Relaxed structures: Mg3Y3RhPd2

Films of Mg3Y3RhPd2 with (10-10) faces were cut to different thicknesses. Each has the bulk's composition, and bare surfaces. Indices refer to the conventional cell of the ordered crystal (P-62m). The in-plane lattice was held at the bulk's, and all atoms relaxed.

Mg3Y3RhPd2 (P-62m), relaxed in PBEsol:
{"group": "P-62m", "cell": {"a": 7.315, "c": 4.037}, "sites": [["Mg", "3g", 0, 0.243, 0.5], ["Pd", "2d", "1/3", "2/3", 0.5], ["Rh", "1a", 0, 0, 0], ["Y", "3f", 0, 0.5942, 0]]}

Mg3Y3RhPd2 (P-62m), relaxed in r2SCAN+D3(BJ)-ATM:
{"group": "P-62m", "cell": {"a": 7.357, "c": 4.052}, "sites": [["Mg", "3g", 0, 0.2409, 0.5], ["Pd", "2d", "1/3", "2/3", 0.5], ["Rh", "1a", 0, 0, 0], ["Y", "3f", 0, 0.5932, 0]]}

The (10-10) surface of Mg3Y3RhPd2 (P-62m), 6.3 Å film, relaxed in r2SCAN:
9
Lattice="7.3874 0 0 0 4.0689 0 0 0 18.1312" pbc="T T F"
Y 2.038 0 6.639
Pd 0.083 2.034 7.081
Mg 4.646 2.034 7.475
Rh 3.632 0 9.066
Y 6.756 0 9.066
Mg 1.933 2.034 9.066
Mg 4.646 2.034 10.656
Pd 0.083 2.034 11.05
Y 2.038 0 11.492

The (10-10) surface of Mg3Y3RhPd2 (P-62m), 6.3 Å film, relaxed in PBEsol:
9
Lattice="7.3152 0 0 0 4.037 0 0 0 18.1312" pbc="T T F"
Y 2.009 0 6.663
Pd 0.083 2.019 7.099
Mg 4.613 2.019 7.458
Rh 3.605 0 9.066
Y 6.679 0 9.066
Mg 1.91 2.019 9.066
Mg 4.613 2.019 10.673
Pd 0.083 2.019 11.032
Y 2.009 0 11.468

The (10-10) surface of Mg3Y3RhPd2 (P-62m), 6.3 Å film, relaxed in r2SCAN+D3(BJ)-ATM:
9
Lattice="7.3571 0 0 0 4.0514 0 0 0 18.1312" pbc="T T F"
Y 2.031 0 6.637
Pd 0.077 2.026 7.081
Mg 4.629 2.026 7.473
Rh 3.622 0 9.066
Y 6.728 0 9.066
Mg 1.925 2.026 9.066
Mg 4.629 2.026 10.658
Pd 0.077 2.026 11.051
Y 2.031 0 11.494

The (10-10) surface of Mg3Y3RhPd2 (P-62m), 12.6 Å film, relaxed in r2SCAN:
18
Lattice="7.3874 0 0 0 4.0689 0 0 0 24.4515" pbc="T T F"
Y 2.028 0 6.613
Pd 0.1 2.034 7.093
Mg 4.689 2.034 7.359
Rh 3.677 0 8.838
Y 6.739 0 9.061
Mg 1.937 2.034 9.077
Mg 4.565 2.034 10.495
Pd 7.354 2.034 11.214
Y 2.155 0 11.631
Y 5.849 0 12.821
Pd 3.66 2.034 13.238
Mg 0.871 2.034 13.957
Y 3.045 0 15.39
Mg 5.631 2.034 15.375
Rh 7.371 0 15.614
Mg 0.996 2.034 17.092
Pd 3.794 2.034 17.359
Y 5.721 0 17.838

The (10-10) surface of Mg3Y3RhPd2 (P-62m), 12.6 Å film, relaxed in PBEsol:
18
Lattice="7.3152 0 0 0 4.037 0 0 0 24.4515" pbc="T T F"
Y 1.994 0 6.675
Pd 0.097 2.019 7.144
Mg 4.654 2.019 7.375
Rh 3.647 0 8.876
Y 6.662 0 9.09
Mg 1.907 2.019 9.121
Mg 4.529 2.019 10.525
Pd 7.287 2.019 11.22
Y 2.141 0 11.639
Y 5.799 0 12.813
Pd 3.629 2.019 13.232
Mg 0.871 2.019 13.927
Mg 5.565 2.019 15.331
Y 3.005 0 15.362
Rh 7.305 0 15.576
Mg 0.996 2.019 17.077
Pd 3.755 2.019 17.307
Y 5.651 0 17.777

The (10-10) surface of Mg3Y3RhPd2 (P-62m), 12.6 Å film, relaxed in r2SCAN+D3(BJ)-ATM:
18
Lattice="7.3571 0 0 0 4.0514 0 0 0 24.4515" pbc="T T F"
Y 2.019 0 6.62
Pd 0.093 2.026 7.104
Mg 4.669 2.026 7.371
Rh 3.664 0 8.856
Y 6.712 0 9.074
Mg 1.928 2.026 9.087
Mg 4.548 2.026 10.503
Pd 7.325 2.026 11.218
Y 2.148 0 11.632
Y 5.826 0 12.819
Pd 3.647 2.026 13.233
Mg 0.87 2.026 13.949
Y 3.034 0 15.378
Mg 5.606 2.026 15.365
Rh 7.342 0 15.595
Mg 0.991 2.026 17.081
Pd 3.772 2.026 17.347
Y 5.698 0 17.831

The (10-10) surface of Mg3Y3RhPd2 (P-62m), 19.0 Å film, relaxed in r2SCAN:
27
Lattice="7.3874 0 0 0 4.0689 0 0 0 30.7718" pbc="T T F"
Y 2.026 0 6.559
Pd 0.105 2.034 7.059
Mg 4.695 2.034 7.316
Rh 3.683 0 8.799
Y 6.744 0 9.021
Mg 1.949 2.034 9.029
Mg 4.572 2.034 10.453
Pd 7.369 2.034 11.143
Y 2.189 0 11.585
Y 5.851 0 12.783
Pd 3.682 2.034 13.206
Mg 0.876 2.034 13.852
Y 2.997 0 15.386
Rh 7.369 0 15.386
Mg 5.578 2.034 15.386
Mg 0.876 2.034 16.92
Pd 3.682 2.034 17.566
Y 5.851 0 17.989
Y 2.189 0 19.187
Pd 7.369 2.034 19.629
Mg 4.572 2.034 20.318
Mg 1.949 2.034 21.742
Y 6.744 0 21.751
Rh 3.683 0 21.972
Mg 4.695 2.034 23.456
Pd 0.105 2.034 23.713
Y 2.026 0 24.213

The (10-10) surface of Mg3Y3RhPd2 (P-62m), 19.0 Å film, relaxed in PBEsol:
27
Lattice="7.3152 0 0 0 4.037 0 0 0 30.7718" pbc="T T F"
Y 1.995 0 6.649
Pd 0.103 2.019 7.136
Mg 4.658 2.019 7.361
Rh 3.651 0 8.864
Y 6.668 0 9.078
Mg 1.918 2.019 9.103
Mg 4.534 2.019 10.514
Pd 7.296 2.019 11.18
Y 2.171 0 11.623
Y 5.8 0 12.809
Pd 3.65 2.019 13.229
Mg 0.877 2.019 13.852
Y 2.96 0 15.386
Rh 7.301 0 15.386
Mg 5.511 2.019 15.386
Mg 0.877 2.019 16.92
Pd 3.65 2.019 17.543
Y 5.8 0 17.962
Y 2.171 0 19.149
Pd 7.296 2.019 19.592
Mg 4.534 2.019 20.258
Y 6.668 0 21.694
Mg 1.918 2.019 21.669
Rh 3.651 0 21.908
Mg 4.658 2.019 23.411
Pd 0.103 2.019 23.635
Y 1.995 0 24.122

The (10-10) surface of Mg3Y3RhPd2 (P-62m), 19.0 Å film, relaxed in r2SCAN+D3(BJ)-ATM:
27
Lattice="7.3571 0 0 0 4.0514 0 0 0 30.7718" pbc="T T F"
Y 2.016 0 6.58
Pd 0.097 2.026 7.083
Mg 4.674 2.026 7.342
Rh 3.669 0 8.831
Y 6.716 0 9.045
Mg 1.939 2.026 9.052
Mg 4.554 2.026 10.474
Pd 7.34 2.026 11.161
Y 2.18 0 11.599
Y 5.827 0 12.792
Pd 3.668 2.026 13.215
Mg 0.876 2.026 13.857
Y 2.991 0 15.386
Rh 7.34 0 15.386
Mg 5.557 2.026 15.386
Mg 0.876 2.026 16.915
Pd 3.668 2.026 17.556
Y 5.827 0 17.98
Y 2.18 0 19.173
Pd 7.34 2.026 19.611
Mg 4.554 2.026 20.298
Y 6.716 0 21.726
Mg 1.939 2.026 21.719
Rh 3.669 0 21.941
Mg 4.674 2.026 23.43
Pd 0.097 2.026 23.689
Y 2.016 0 24.191
